Relaxed structures: PtSi

The amount of Sb in PtSi was varied, by putting it in place of one Si atom in cells of 32, 16 and 8 atoms. In each cell the atoms and the lattice relaxed.

Sb substituting for Si in PtSi (Pnma), 6.25% Sb, relaxed in PBE (VASP):
32
Lattice="-5.7386 0 -5.9893 5.77 0 -6.0192 5.7543 -7.2999 -0.015" pbc="T T T"
Pt 0.044 -0.896 -10.854
Pt 2.991 -4.596 -10.178
Si 6.829 -6.387 -9.548
Si 1.04 -2.707 -9.468
Si 4.753 -4.596 -8.508
Si -1.002 -0.879 -8.493
Pt 2.726 -6.387 -7.88
Pt 8.65 -6.387 -7.876
Pt 2.859 -2.792 -7.812
Pt 5.882 -6.387 -7.283
Pt -0.03 -2.735 -7.175
Pt 5.725 -2.74 -7.19
Si 1.774 -4.545 -6.531
Si 7.688 -4.543 -6.527
Si -3.98 -0.93 -6.516
Si 1.934 -0.932 -6.512
Sb 3.949 -6.387 -5.473
Si 9.688 -6.387 -5.539
Si -1.823 -2.747 -5.487
Si 3.932 -2.728 -5.502
Pt 0.028 -4.579 -4.85
Pt 5.904 -4.486 -4.848
Pt 0.15 -0.989 -4.833
Pt 2.976 -0.879 -4.174
Pt 2.831 -4.409 -4.095
Pt -2.924 -1.066 -4.08
Si 6.768 -6.387 -3.564
Si 1.024 -2.768 -3.464
Si 4.72 -4.527 -2.55
Si -1.034 -0.948 -2.535
Pt 2.843 -2.683 -1.807
Pt 5.658 -6.387 -1.224

Sb substituting for Si in PtSi (Pnma), 12.5% Sb, relaxed in PBE (VASP):
16
Lattice="-5.8377 3.6669 0.0199 5.8377 3.6669 -0.0199 0.0209 -3.6669 -6.0423" pbc="T T T"
Sb -1.803 0.917 -5.502
Si 4.019 0.917 -5.533
Pt 0.128 -1.012 -4.867
Pt 0.128 2.845 -4.867
Pt 2.922 2.604 -4.117
Pt -2.916 2.896 -4.097
Si -4.674 0.917 -3.51
Si 0.979 0.917 -3.545
Si 4.792 2.697 -2.562
Si -1.046 2.804 -2.542
Pt -2.916 0.917 -1.808
Pt 2.699 0.917 -1.832
Pt 0.119 4.584 -1.305
Pt -0.136 0.917 -1.236
Si -3.983 2.717 -0.498
Si 1.855 2.784 -0.518

Sb substituting for Si in PtSi (Pnma), 25% Sb, relaxed in PBE (VASP):
8
Lattice="0 -3.6941 0 -6.058 0 0.0702 0.0744 0 -6.0777" pbc="T T T"
Sb -1.803 -2.771 -5.443
Pt -5.757 -0.924 -4.858
Pt -3.068 -0.924 -3.915
Si -4.891 -2.771 -3.498
Si -1.012 -0.924 -2.663
Pt -3.203 -2.771 -1.738
Pt -0.051 -2.771 -1.405
Si -4.149 -0.924 -0.51

Sb substituting for Si in PtSi (Pnma), 25% Sb, relaxed in LAK (VASP):
8
Lattice="0 -3.6414 0 -6.3308 0 0.126 0.1336 0 -6.0797" pbc="T T T"
Sb -1.854 -2.731 -5.465
Pt -5.85 -0.91 -4.771
Pt -3.064 -0.91 -3.896
Si -5.147 -2.731 -3.375
Si -0.96 -0.91 -2.786
Pt -3.475 -2.731 -1.677
Pt -0.169 -2.731 -1.461
Si -4.271 -0.91 -0.384
